Crystal record: Cd4Mn6TeS3Se6 (Pm)

This crystal was built from Cd2Zn3S2Se3 (R3m; itself made from ZnSe by substitution) by replacing 25% of the S by Te in an ordered pattern, then replacing Zn by Mn.

The geometry is from PBEsol (VASP, 500 eV cutoff) under symmetry constraints. Single-point runs followed with the hybrid HSE06 (VASP). Values from the machine-learned potential MACE-MPA-0 follow a separate relaxation.

Computing times, on virtual CPUs of a shared AMD EPYC server
Method | k-points | One run
PBEsol (VASP) | 7×4×2 | not given
HSE06 (VASP) | 4×2×1 | not given
MACE-MPA-0 | n/a | under 1 s on 1 CPU
PBEsol+DMFT (w2dynamics) | 8×6×2 | 78 min on 16 CPUs
One run is the wall time to compute the 20-atom cell from scratch, at fixed geometry with those k-points, plus any analysis of its bands, orbitals and charges, which differs between methods. DMFT's k-points and times are for primitive cells, which can have fewer atoms, and one run covers its bands and all the iterations of its loop.

Spin-orbit coupling is left out of the properties listed below, though the crystal holds Te. The formation energy's elemental references include antiferromagnetic fcc Mn and the S8 molecule. The spins were started parallel, and another order may lie lower.

Property | PBEsol | HSE06 | MACE-MPA-0
Band gap (eV) | 0.00 | 1.19 | n/a
Formation energy (eV/atom) | −0.340 | n/a | −0.497
Spin moment per atom (μB) | 1.49 | 1.50 | n/a
Volume per atom (Å³) | 25.46 | n/a | 27.30

It has no band gap in PBEsol. Dynamical mean-field theory (PBEsol+DMFT in w2dynamics; U = 6 eV and J = 0.76 eV on Mn d; a static U of 3 eV on S p and 3 eV on Se p and 2 eV on Te p) describes the paramagnet at 600 K. Such results depend on U and J, and a gap is typically 0.6 eV off. The paramagnet is an insulator, whose gap is set by a wide band with few states. It has a gap of about 1.1 eV and unscreened d moments of up to 4.8 μB.

At 0 K, MACE-MPA-0 finds no imaginary vibration in a supercell of 40 atoms.

The crystal is monoclinic (Pm). Its primitive cell in fractional coordinates:
a, b, c = 4.166, 7.239, 17.057 Å; α, β, γ = 98.1°, 90°, 90°
Te 0.5 0.1548 0.9537
S 0 0.6461 0.9509
S 0 0.2517 0.743
S 0.5 0.7434 0.7476
Mn 0 0.9689 0.0038
Mn 0.5 0.5303 0.9975
Mn 0 0.2031 0.6035
Mn 0.5 0.699 0.6075
Mn 0.5 0.8998 0.2
Mn 0 0.4 0.1922
Se 0 0.8524 0.5619
Se 0.5 0.3537 0.5569
Se 0.5 0.9478 0.3468
Se 0 0.4497 0.3401
Se 0 0.0482 0.1521
Se 0.5 0.5554 0.1467
Cd 0.5 0.0952 0.7892
Cd 0 0.5978 0.7991
Cd 0 0.7991 0.4064
Cd 0.5 0.3037 0.4012